Relaxed structures: CuI

In CuI, every Cu atom was replaced by Li, Ag or Au. Each began in the structure of CuI, and the atoms and the lattice relaxed within its symmetry.

AuI (P63mc), relaxed in PBEsol (VASP) (doubtful):
{"group": "P6_3mc", "cell": {"a": 4.518, "c": 7.308}, "sites": [["Au", "2b", "1/3", "2/3", 0.3782], ["I", "2b", "1/3", "2/3", 0.9968]]}
